Monoclinic ZrHf5C2N4 from first principles

This crystal was modelled from ZrTi5N6 (C2/m; itself made from TiN by substitution) by replacing Ti by Hf, then replacing 33.3% of the N by C in an ordered pattern.

Method
VASP relaxed the cell in PBE, with PBE PAW potentials (C, N, Zr_sv, Hf_pv), a 520 eV cutoff, Gaussian smearing of 0.1 eV. A copy was also relaxed with the machine-learned potential PET-MAD-S 1.6.

Computing times, on virtual CPUs of a shared server
Method | k-points | One run
PBE (VASP) | 9×6×9 | 2.9 min on 6 CPUs
PET-MAD-S 1.6 | n/a | under 1 s on 1 CPU
One run is the wall time to compute the 12-atom cell from scratch, at fixed geometry with those k-points, plus any analysis of its bands, orbitals and charges, which differs between methods.

The formation energy's elemental references include diamond-cubic C. The density of states is a broadened average over interpolated bands, and can be 20% or more from the value at the Fermi level itself.

Structure
data_ZrHf5C2N4
_symmetry_space_group_name_H-M 'C2/m'
_symmetry_Int_Tables_number 12
_cell_length_a 16.826
_cell_length_b 3.245
_cell_length_c 5.618
_cell_angle_alpha 90
_cell_angle_beta 109.48
_cell_angle_gamma 90
loop_
_atom_site_label
_atom_site_fract_x
_atom_site_fract_y
_atom_site_fract_z
N1 0.249 0 0.2448
C1 0.5863 0 0.2568
N2 0.0855 0 0.7479
Hf1 0.6653 0 0.0009
Hf2 0.1658 0 0.4977
Hf3 0 0.5 0.5
Zr1 0 0 0

Stability
At 0 K, PET-MAD-S 1.6 finds no imaginary vibration in a supercell of 24 atoms. Its PBE energy of mixing from ZrHf5N6 and ZrHf5C6 in the C2/m structure is −43 meV/atom.

Properties
Property | PBE | PET-MAD-S 1.6
Formation energy (eV/atom) | −1.548 | −1.709
Volume per atom (Å³) | 12.05 | 12.05
Bulk modulus (GPa) | n/a | 213
Density of states within 0.4 eV of E_F (states/eV per atom) | 0.27 | n/a

It has no band gap in PBE, and the states at the Fermi level are mainly Hf d.